Relaxed structures: SrFeO3

The amount of La in SrFeO3 was varied, by putting it in place of one Sr atom in cells of 35 and 20 atoms. In each cell the atoms and the lattice relaxed.

SrFeO3 (Pm-3m), spin-polarized, relaxed in PBE (VASP):
{"group": "Pm-3m", "cell": {"a": 3.852}, "sites": [["Fe", "1b", 0.5, 0.5, 0.5], ["O", "3c", 0, 0.5, 0.5], ["Sr", "1a", 0, 0, 0]]}

La substituting for Sr in SrFeO3 (Pm-3m), 14.3% La, spin-polarized, relaxed in PBE (VASP):
{"group": "R-3", "cell": {"a": 14.417, "c": 6.671}, "sites": [["Fe", "3b", 0, 0, 0.5], ["Fe", "18f", 0.0479, 0.8089, 0.1667], ["La", "3a", 0, 0, 0], ["O", "9e", 0, 0.5, 0], ["O", "18f", 0.0234, 0.9063, 0.3292], ["O", "18f", 0.0236, 0.4053, 0.3358], ["O", "18f", 0.0698, 0.2101, 0.0008], ["Sr", "18f", 0.0478, 0.8092, 0.6658]]}

La substituting for Sr in SrFeO3 (Pm-3m), 25% La, spin-polarized, relaxed in PBE (VASP) (doubtful):
{"group": "Im-3m", "cell": {"a": 7.708}, "sites": [["Fe", "8c", 0.25, 0.25, 0.25], ["La", "2a", 0, 0, 0], ["O", "24h", 0, 0.2465, 0.2465], ["Sr", "6b", 0, 0, 0.5]]}
